Na3GdI6 (C2)

The starting structure is Materials Project mp-675237.

VASP relaxed the atoms and the lattice in PBE+U, with PBE PAW potentials (Na_pv, I, Gd), a 520 eV cutoff, Gaussian smearing of 0.05 eV, U = 6 eV on Gd f and 4×4×3 k-points along the computed cell's own vectors. The spins are collinear and spin–orbit coupling is left out, so no moment has an orbital part. An atom's moment is the part within a sphere round it, so the atoms' moments needn't add up to the cell's. In a test, a search of spin orders like the one below ended with antiparallel spins for three in four known antiferromagnets, and with parallel ones for seven in eight ferromagnets.

Computing times, on virtual CPUs of a shared Intel Xeon server
Method | k-points | Work | Runs | Total CPU time
PBE+U (VASP) | 4×4×3 | 1 cell of 10 atoms, relaxed | 6 | 5.3 h
A total includes any relaxation, mostly from another method's geometry, and further runs for band edges, spin states, other properties or references, whose cells and meshes can differ.

The PBE+U formation energy is against the pure elements, each relaxed by the same method. It includes the fitted corrections of Wang et al. (2021) that the Materials Project uses: −0.379 eV for each I. In a test on known compounds, such values lay typically 0.05 eV per atom from measured enthalpies, and over 0.18 in one case of ten. It doesn't show whether the crystal is stable against other compounds.

Net spin moment of the 10-atom cell: PBE+U gives 7.00 μB
Formation energy: PBE+U gives −1.560 eV/atom
Volume: PBE+U gives 41.56 Å³ per atom

In PBE+U the state given has parallel spins, and a gap at the computed k-points. Its spins started with sizes of 7 μB on Gd. The crystal was first relaxed from a start with parallel spins, and two other patterns of signs were then tried at that geometry. The first state is the one given. The nearest other had antiparallel spins that cancel, and lay within 1 meV per atom of Gd of it, above or below. So small a difference leaves the true order open. The relaxation kept the symmetry of the atoms and their starting spins. Any distortions of under 0.02 Å were then averaged out.

The crystal is monoclinic, C2 (No. 5), with a = 8.019 Å, b = 13.674 Å, c = 8.049 Å, β = 109.6°. These and the sites are of the conventional cell, and the computed one has 10 atoms.

Element | Site | Position | Spin moment in PBE+U (μB)
Na | 2a | 0, 0.6682, 0 | 0.00
Na | 2b | 0, 0.1684, 1/2 | 0.00
Na | 2a | 0, 1/3, 0 | 0.00
I | 4c | 0.2628, 0.5035, 0.2325 | −0.01
I | 4c | 0.2409, 0.8397, 0.2334 | −0.01
I | 4c | 0.2320, 0.1585, 0.2406 | −0.01
Gd | 2a | 0, 0.9991, 0 | 6.87